Relaxed structures: InGaAl2P4

The amount of Si in InGaAl2P4 was varied, by putting it in place of one Al atom (site 2 of 4) in cells of 32 and 16 atoms. In each cell the atoms and the lattice relaxed.

InGaAl2P4 (Cm), relaxed in PBE (VASP):
{"group": "Cm", "cell": {"a": 14.727, "b": 3.959, "c": 13.731, "beta": 117.83}, "sites": [["Al", "2a", 0.0017, 0.5, 0.5857], ["Al", "2a", 0.0041, 0, 0.3394], ["Al", "2a", 0.2458, 0.5, 0.0351], ["Al", "2a", 0.2506, 0.5, 0.547], ["Ga", "2a", 0.2469, 0, 0.7881], ["Ga", "2a", 0.4984, 0.5, 0.828], ["In", "2a", 0.2566, 0, 0.2963], ["In", "2a", 0.4944, 0, 0.0797], ["P", "2a", 0.0618, 0, 0.6949], ["P", "2a", 0.062, 0.5, 0.9388], ["P", "2a", 0.0629, 0, 0.2072], ["P", "2a", 0.0642, 0.5, 0.4521], ["P", "2a", 0.2992, 0, 0.9801], ["P", "2a", 0.312, 0.5, 0.7413], ["P", "2a", 0.3175, 0, 0.5042], ["P", "2a", 0.3219, 0.5, 0.2321]]}

Si substituting for Al (site 2 of 4) in InGaAl2P4 (Cm), 12.5% Si, relaxed in PBE (VASP):
32
Lattice="-7.3281 2.0004 -0.0023 -0.0035 7.9883 0.0045 -0.9496 -2.0035 -12.0436" pbc="T T T"
P -5.45 1.989 -11.802
P -5.438 5.989 -11.802
P -2.234 0.009 -11.298
P -2.258 3.976 -11.315
Ga -2.02 5.983 -9.978
Ga -2.034 1.995 -9.945
Ga -5.935 1.998 -9.47
Ga -5.929 5.99 -9.474
P -7.16 3.995 -8.935
P -7.162 7.985 -8.935
P -3.801 5.991 -8.356
P -3.821 1.993 -8.324
Al -3.604 -0.014 -7.043
Al -3.616 4.002 -7.048
Al -7.506 3.99 -6.592
Al -7.503 7.991 -6.586
P -1.41 -0.006 -6.083
P -1.415 3.991 -6.106
P -5.382 4.013 -5.384
P -5.379 7.969 -5.377
Al -5.238 2 -4.073
Si -5.241 5.986 -4.117
In -1.923 0.008 -3.586
In -1.891 3.992 -3.614
P -3.237 2.015 -2.792
P -3.312 5.979 -2.848
P -6.968 1.986 -2.493
P -6.889 5.999 -2.549
In -6.722 3.986 -0.978
In -6.716 7.992 -0.958
Al -3.366 2.005 -0.409
Al -3.404 5.987 -0.42
